Relaxed structures: BaCuSb

Films of BaCuSb with (11-20) faces were cut to different thicknesses. Each has the bulk's composition, and bare surfaces. The in-plane lattice was held at the bulk's, and all atoms relaxed.

BaCuSb (P63/mmc), relaxed in r2SCAN+D3(BJ):
{"group": "P6_3/mmc", "cell": {"a": 4.564, "c": 9.511}, "sites": [["Ba", "2a", 0, 0, 0], ["Cu", "2c", "1/3", "2/3", 0.25], ["Sb", "2d", "1/3", "2/3", 0.75]]}

The (11-20) surface of BaCuSb (P63/mmc), 4.5 Å film, relaxed in r2SCAN:
12
Lattice="9.6075 0 0 0 7.9498 0 0 0 15.2658" pbc="T T F"
Sb 2.402 1.286 6.386
Sb 7.206 6.664 6.386
Ba 0 3.975 6.52
Ba 4.804 3.975 6.52
Cu 7.206 1.135 6.95
Cu 2.402 6.815 6.95
Cu 2.402 2.84 8.316
Cu 7.206 5.109 8.316
Ba 0 0 8.746
Ba 4.804 0 8.746
Sb 7.206 2.689 8.879
Sb 2.402 5.261 8.879

The (11-20) surface of BaCuSb (P63/mmc), 4.5 Å film, relaxed in PBEsol:
12
Lattice="9.4454 0 0 0 7.8485 0 0 0 15.2658" pbc="T T F"
Sb 2.361 1.25 6.369
Sb 7.084 6.598 6.369
Ba 0 3.924 6.548
Ba 4.723 3.924 6.548
Cu 7.084 1.157 6.947
Cu 2.361 6.692 6.947
Cu 2.361 2.768 8.319
Cu 7.084 5.081 8.319
Ba 0 0 8.718
Ba 4.723 0 8.718
Sb 7.084 2.674 8.896
Sb 2.361 5.174 8.896

The (11-20) surface of BaCuSb (P63/mmc), 4.5 Å film, relaxed in r2SCAN+D3(BJ):
12
Lattice="9.5109 0 0 0 7.9059 0 0 0 15.2658" pbc="T T F"
Sb 2.378 1.258 6.372
Sb 7.133 6.648 6.372
Ba 0 3.953 6.503
Ba 4.755 3.953 6.503
Cu 7.133 1.156 6.951
Cu 2.378 6.75 6.951
Cu 2.378 2.797 8.315
Cu 7.133 5.109 8.315
Ba 0 0 8.762
Ba 4.755 0 8.762
Sb 7.133 2.695 8.893
Sb 2.378 5.211 8.893

The (11-20) surface of BaCuSb (P63/mmc), 6.8 Å film, relaxed in r2SCAN:
18
Lattice="9.6075 0 0 0 7.9498 0 0 0 17.5315" pbc="T T F"
Sb 2.402 1.454 6.383
Ba 0 3.975 6.43
Ba 4.804 3.975 6.43
Sb 7.206 6.496 6.383
Cu 7.206 0.977 6.976
Cu 2.402 6.973 6.976
Ba 0 0 8.766
Ba 4.804 0 8.766
Cu 2.402 2.505 8.766
Sb 7.206 2.818 8.766
Sb 2.402 5.132 8.766
Cu 7.206 5.445 8.766
Cu 7.206 0.977 10.555
Cu 2.402 6.973 10.555
Sb 2.402 1.454 11.148
Ba 0 3.975 11.102
Ba 4.804 3.975 11.102
Sb 7.206 6.496 11.148

The (11-20) surface of BaCuSb (P63/mmc), 6.8 Å film, relaxed in PBEsol:
18
Lattice="9.4454 0 0 0 7.8485 0 0 0 17.5315" pbc="T T F"
Sb 2.361 1.43 6.396
Sb 7.084 6.418 6.396
Ba 0 3.924 6.462
Ba 4.723 3.924 6.462
Cu 7.084 0.988 6.983
Cu 2.361 6.86 6.983
Ba 0 0 8.766
Ba 4.723 0 8.766
Cu 2.361 2.455 8.766
Sb 7.084 2.808 8.766
Sb 2.361 5.04 8.766
Cu 7.084 5.394 8.766
Cu 7.084 0.988 10.549
Cu 2.361 6.86 10.549
Sb 2.361 1.43 11.136
Ba 0 3.924 11.07
Ba 4.723 3.924 11.07
Sb 7.084 6.418 11.136

The (11-20) surface of BaCuSb (P63/mmc), 6.8 Å film, relaxed in r2SCAN+D3(BJ):
18
Lattice="9.5109 0 0 0 7.9059 0 0 0 17.5315" pbc="T T F"
Sb 2.378 1.429 6.379
Ba 0 3.953 6.416
Ba 4.755 3.953 6.416
Sb 7.133 6.477 6.379
Cu 7.133 0.999 6.966
Cu 2.378 6.907 6.966
Ba 0 0 8.766
Ba 4.755 0 8.766
Cu 2.378 2.474 8.766
Sb 7.133 2.821 8.766
Sb 2.378 5.085 8.766
Cu 7.133 5.432 8.766
Cu 7.133 0.999 10.565
Cu 2.378 6.907 10.565
Ba 0 3.953 11.115
Ba 4.755 3.953 11.115
Sb 2.378 1.429 11.153
Sb 7.133 6.477 11.153

The (11-20) surface of BaCuSb (P63/mmc), 9.1 Å film, relaxed in r2SCAN:
24
Lattice="9.6075 0 0 0 7.9498 0 0 0 19.7973" pbc="T T F"
Sb 2.402 1.445 6.426
Ba 0 3.975 6.424
Ba 4.804 3.975 6.424
Sb 7.206 6.504 6.426
Cu 7.206 1.003 6.896
Cu 2.402 6.947 6.896
Ba 0 0 8.724
Ba 4.804 0 8.724
Sb 7.206 2.736 8.731
Sb 2.402 5.214 8.731
Cu 2.402 2.586 8.757
Cu 7.206 5.364 8.757
Cu 7.206 1.389 11.041
Cu 2.402 6.561 11.041
Sb 2.402 1.239 11.066
Ba 0 3.975 11.073
Ba 4.804 3.975 11.073
Sb 7.206 6.711 11.066
Cu 2.402 2.972 12.901
Cu 7.206 4.978 12.901
Ba 0 0 13.373
Ba 4.804 0 13.373
Sb 7.206 2.529 13.371
Sb 2.402 5.42 13.371

The (11-20) surface of BaCuSb (P63/mmc), 9.1 Å film, relaxed in PBEsol:
24
Lattice="9.4454 0 0 0 7.8485 0 0 0 19.7973" pbc="T T F"
Sb 2.361 1.423 6.449
Sb 7.084 6.425 6.449
Ba 0 3.924 6.471
Ba 4.723 3.924 6.471
Cu 7.084 1.013 6.911
Cu 2.361 6.836 6.911
Ba 0 0 8.733
Ba 4.723 0 8.733
Cu 2.361 2.541 8.769
Sb 7.084 2.714 8.753
Sb 2.361 5.134 8.753
Cu 7.084 5.307 8.769
Sb 2.361 1.21 11.044
Cu 7.084 1.383 11.028
Cu 2.361 6.466 11.028
Sb 7.084 6.638 11.044
Ba 0 3.924 11.064
Ba 4.723 3.924 11.064
Cu 2.361 2.912 12.886
Cu 7.084 4.937 12.886
Ba 0 0 13.326
Ba 4.723 0 13.326
Sb 7.084 2.501 13.348
Sb 2.361 5.348 13.348

The (11-20) surface of BaCuSb (P63/mmc), 9.1 Å film, relaxed in r2SCAN+D3(BJ):
24
Lattice="9.5109 0 0 0 7.9059 0 0 0 19.7973" pbc="T T F"
Sb 2.378 1.425 6.422
Ba 0 3.953 6.416
Ba 4.755 3.953 6.416
Sb 7.133 6.481 6.422
Cu 7.133 1.019 6.892
Cu 2.378 6.887 6.892
Ba 0 0 8.728
Ba 4.755 0 8.728
Sb 7.133 2.732 8.736
Sb 2.378 5.174 8.736
Cu 2.378 2.56 8.756
Cu 7.133 5.346 8.756
Cu 7.133 1.393 11.041
Cu 2.378 6.513 11.041
Sb 2.378 1.221 11.061
Ba 0 3.953 11.07
Ba 4.755 3.953 11.07
Sb 7.133 6.685 11.061
Cu 2.378 2.934 12.906
Cu 7.133 4.972 12.906
Ba 0 0 13.381
Ba 4.755 0 13.381
Sb 7.133 2.528 13.375
Sb 2.378 5.378 13.375
